Relaxed structures from a DFT study of Ag on Sn's site in SnO2 (P42/mnm)

They can include metastable forms and reference structures, such as a clean host or a free molecule. Learned potentials proposed many of the starting structures, and made any amorphous part.

A periodic cell (AgO48Sn23, charge -1, net moment 2 μB), relaxed in DD-RSH-CAM:
72
Lattice="9.5187 0 0 0 9.5187 0 0 0 9.6027" pbc="T T T"
O 3.846 0.92 1.602
Sn 2.376 2.375 1.594
Sn 7.148 2.371 1.603
O 0.922 3.848 1.603
O 5.684 3.837 1.602
O 3.837 5.681 1.602
O 8.598 5.671 1.602
Sn 2.373 7.148 1.602
Sn 7.145 7.144 1.594
O 5.674 8.599 1.603
O 8.574 0.943 1.675
O 0.947 8.576 1.676
Sn 0.001 0 3.189
Sn 4.76 0 3.198
O 1.47 1.471 3.208
O 6.199 1.474 3.21
O 3.303 3.301 3.199
O 8.047 3.318 3.21
Sn 0.001 4.76 3.199
Sn 4.76 4.759 3.196
O 1.473 6.201 3.21
O 6.218 6.218 3.199
O 3.32 8.045 3.21
O 8.05 8.047 3.208
O 3.839 0.916 4.799
O 8.601 0.918 4.8
Sn 2.382 2.381 4.8
Sn 7.142 2.377 4.799
O 0.918 3.839 4.8
O 5.678 3.844 4.8
O 3.843 5.675 4.799
O 8.602 5.679 4.8
Sn 2.378 7.142 4.801
Sn 7.139 7.138 4.8
O 0.92 8.601 4.8
O 5.682 8.603 4.8
Sn 0.001 0 6.411
Sn 4.761 0 6.401
O 1.47 1.471 6.392
O 6.2 1.474 6.389
O 3.303 3.301 6.401
O 8.047 3.318 6.389
Sn 0.001 4.76 6.401
Sn 4.76 4.759 6.404
O 1.474 6.2 6.39
O 6.217 6.218 6.401
O 3.321 8.045 6.39
O 8.05 8.048 6.392
O 8.574 0.943 7.924
O 0.946 8.576 7.925
O 3.847 0.92 7.997
Sn 2.376 2.375 8.005
Sn 7.148 2.372 7.997
O 0.922 3.847 7.997
O 5.683 3.838 7.998
O 3.837 5.681 7.998
O 8.598 5.671 7.997
Sn 2.372 7.148 7.997
Sn 7.145 7.144 8.005
O 5.674 8.599 7.998
Ag 0.001 0 9.601
Sn 4.76 0 9.602
O 1.501 1.503 9.601
O 6.21 1.469 9.601
O 3.315 3.313 9.601
O 8.052 3.308 9.602
Sn 0.001 4.759 9.601
Sn 4.76 4.759 9.601
O 1.468 6.211 9.601
O 6.205 6.206 9.601
O 3.31 8.05 9.601
O 8.02 8.015 9.601

A periodic cell (AgO48Sn23, charge -2, net moment 1 μB), relaxed in DD-RSH-CAM:
72
Lattice="9.5187 0 0 0 9.5187 0 0 0 9.6027" pbc="T T T"
O 1.477 6.203 0.005
O 3.318 8.041 0.004
O 3.845 0.913 1.605
Sn 2.369 2.366 1.589
Sn 7.159 2.361 1.605
O 0.916 3.843 1.602
O 5.686 3.835 1.6
O 3.841 5.678 1.602
O 8.606 5.673 1.605
Sn 2.378 7.142 1.629
Sn 7.154 7.15 1.589
O 5.678 8.604 1.602
O 8.553 0.965 1.746
O 1.01 8.512 1.827
O 1.476 1.485 3.213
O 6.169 1.494 3.215
O 3.304 3.302 3.195
O 8.027 3.349 3.215
Sn 0.004 4.756 3.203
Sn 4.762 4.757 3.196
O 1.513 6.141 3.236
O 6.217 6.217 3.195
O 3.38 8.005 3.237
O 8.037 8.042 3.212
Sn 0.008 9.512 3.189
Sn 4.763 9.516 3.203
O 3.822 0.903 4.795
O 8.597 0.921 4.787
Sn 2.384 2.383 4.8
Sn 7.143 2.377 4.795
O 0.905 3.823 4.804
O 5.672 3.849 4.795
O 3.849 5.67 4.804
O 8.616 5.696 4.795
Sn 2.378 7.142 4.805
Sn 7.137 7.136 4.8
O 0.923 8.597 4.813
O 5.698 8.616 4.804
Sn 4.757 0.003 6.396
Sn 9.513 0.007 6.411
O 1.484 1.476 6.387
O 6.141 1.513 6.363
O 3.304 3.302 6.405
O 8.008 3.378 6.363
Sn 4.758 4.761 6.403
Sn 9.517 4.762 6.396
O 1.494 6.169 6.384
O 6.217 6.217 6.405
O 3.352 8.025 6.384
O 8.044 8.034 6.387
O 8.511 1.007 7.772
O 0.967 8.554 7.853
O 3.843 0.914 7.997
Sn 2.367 2.369 8.011
Sn 7.142 2.377 7.971
O 0.914 3.845 7.995
O 5.679 3.841 7.997
O 3.835 5.684 8
O 8.604 5.676 7.997
Sn 2.362 7.158 7.994
Sn 7.151 7.153 8.011
O 5.675 8.606 7.994
Ag 0.001 0 9.601
Sn 4.76 0 9.601
O 1.508 1.508 9.601
O 6.202 1.477 9.595
O 3.319 3.317 9.601
O 8.043 3.317 9.595
Sn 0.001 4.759 9.601
Sn 4.76 4.759 9.601
O 6.201 6.201 9.601
O 8.013 8.01 9.601

A periodic cell (AgO48Sn23, charge -3), relaxed in DD-RSH-CAM:
72
Lattice="9.5187 0 0 0 9.5187 0 0 0 9.6027" pbc="T T T"
O 3.859 0.922 1.61
Sn 2.39 2.39 1.591
Sn 7.143 2.377 1.619
O 5.684 3.837 1.619
O 0.924 3.859 1.609
O 3.837 5.681 1.618
O 8.596 5.66 1.61
Sn 2.379 7.14 1.62
Sn 7.13 7.129 1.591
O 5.661 8.596 1.609
O 8.502 1.016 1.854
O 1.022 8.501 1.862
Sn 0 0.001 3.181
Sn 4.761 -0.001 3.205
O 1.486 1.489 3.208
O 6.136 1.515 3.236
O 3.307 3.306 3.204
O 8.006 3.382 3.236
Sn 0.002 4.759 3.205
Sn 4.76 4.76 3.205
O 1.517 6.133 3.237
O 6.213 6.213 3.204
O 3.388 8.001 3.238
O 8.032 8.032 3.208
O 3.814 0.898 4.799
O 8.6 0.919 4.799
Sn 2.375 2.375 4.8
Sn 7.149 2.37 4.8
O 0.9 3.815 4.801
O 5.673 3.848 4.799
O 3.848 5.671 4.801
O 8.621 5.704 4.799
Sn 2.371 7.149 4.8
Sn 7.145 7.144 4.8
O 0.92 8.6 4.801
O 5.706 8.621 4.801
Sn 0.002 -0.001 6.418
Sn 4.76 0.001 6.394
O 1.489 1.487 6.392
O 6.133 1.517 6.362
O 3.308 3.305 6.396
O 8.003 3.385 6.362
Sn 0 4.76 6.394
Sn 4.76 4.759 6.394
O 1.515 6.136 6.364
O 6.213 6.213 6.396
O 3.385 8.004 6.363
O 8.034 8.03 6.392
O 8.499 1.018 7.738
O 1.019 8.503 7.745
O 3.859 0.923 7.99
Sn 2.39 2.39 8.009
Sn 7.141 2.378 7.98
O 5.683 3.837 7.981
O 0.924 3.859 7.99
O 3.837 5.682 7.981
O 8.596 5.66 7.99
Sn 2.378 7.142 7.981
Sn 7.13 7.129 8.009
O 5.661 8.596 7.99
Sn 4.76 0 9.601
O 6.196 1.481 9.601
O 1.594 1.594 9.601
O 8.04 3.323 9.601
O 3.361 3.359 9.601
Sn 0.001 4.76 9.601
Sn 4.76 4.759 9.601
O 1.481 6.196 9.602
O 6.159 6.16 9.601
O 7.927 7.925 9.601
O 3.325 8.038 9.601
Ag 0.002 9.517 9.601
